Tetragonal Hg3Zn4Te7 from first principles

This crystal was built from Hg3Zn4S7 (I-4m2; itself made from ZnS by substitution) by replacing S by Te.

How was it computed?
Our DFT code relaxed the cell in r2SCAN, with our DFT code's soft PAW datasets, plane waves to 500 eV, Gaussian smearing of 0.02 eV. That geometry also served for the hybrid HSE06 (VASP).

Computing times, on virtual CPUs of a shared AMD EPYC server
Method | k-points | One run
r2SCAN (our DFT code) | 5×5×5 | 97 s on 2 CPUs
TASK (VASP) | 5×5×5 | not given
HSE06 (VASP) | 3×3×3 | not given
r2SCANh+SOC (our DFT code) | 3×3×3 | 3.6 min on 16 CPUs
One run is the wall time to compute the 14-atom cell from scratch, at fixed geometry with those k-points, plus any analysis of its bands, orbitals and charges, which differs between methods.

Spin-orbit coupling is left out of the properties listed below, though the crystal holds Hg and Te. For the thermal conductivity, force constants were fitted to randomly displaced supercells, with k-meshes of their own, for the phonons' Boltzmann equation with three-phonon, four-phonon and isotope scattering. The crystal is perfect, ordered and at its 0 K volume, and conduction and scattering by electrons are left out. With r2SCAN or PBEsol, half of about 90 measured crystals came within a fifth and nine in ten within a factor of 2, not counting the softest and most anharmonic, for which no value is given. Heat that tunnels between modes is added, by Wigner's formula. A random alloy can conduct several times less than an ordered one, and tens of times less if its masses differ widely. A learned potential lacks long-range dipole forces, and is typically 10 to 25% from DFT.

Where are the atoms?
data_Hg3Zn4Te7
_symmetry_space_group_name_H-M 'I-4m2'
_symmetry_Int_Tables_number 119
_cell_length_a 4.453
_cell_length_b 4.453
_cell_length_c 44.317
_cell_angle_alpha 90
_cell_angle_beta 90
_cell_angle_gamma 90
loop_
_atom_site_label
_atom_site_fract_x
_atom_site_fract_y
_atom_site_fract_z
Te1 0.5 0 0.0393
Te2 0 0.5 0.1052
Te3 0.5 0 0.1837
Te4 0 0.5 0.25
Zn1 0 0 0.4278
Zn2 0 0 0.2834
Hg1 0 0 0
Hg2 0 0 0.1445

What is known of its stability?
At 0 K, r2SCAN finds no imaginary vibration at the zone centre.

What does the calculation predict?
Method | Band gap (eV) | Formation energy (eV/atom) | Volume per atom (Å³) | Mean lattice thermal conductivity at 300 K (W/(m K))
r2SCAN | 0.61 | −0.392 | 31.39 | 1.73
HSE06 | 1.06 | n/a | n/a | n/a

In r2SCAN the gap is direct; the valence edge is mainly Te p; the conduction edge is mainly Hg s, Zn s and Te s. PBEsol in the program VASP disagrees on the band gap, giving 0.19 eV. LDA in our DFT code disagrees on the band gap, giving 0.20 eV.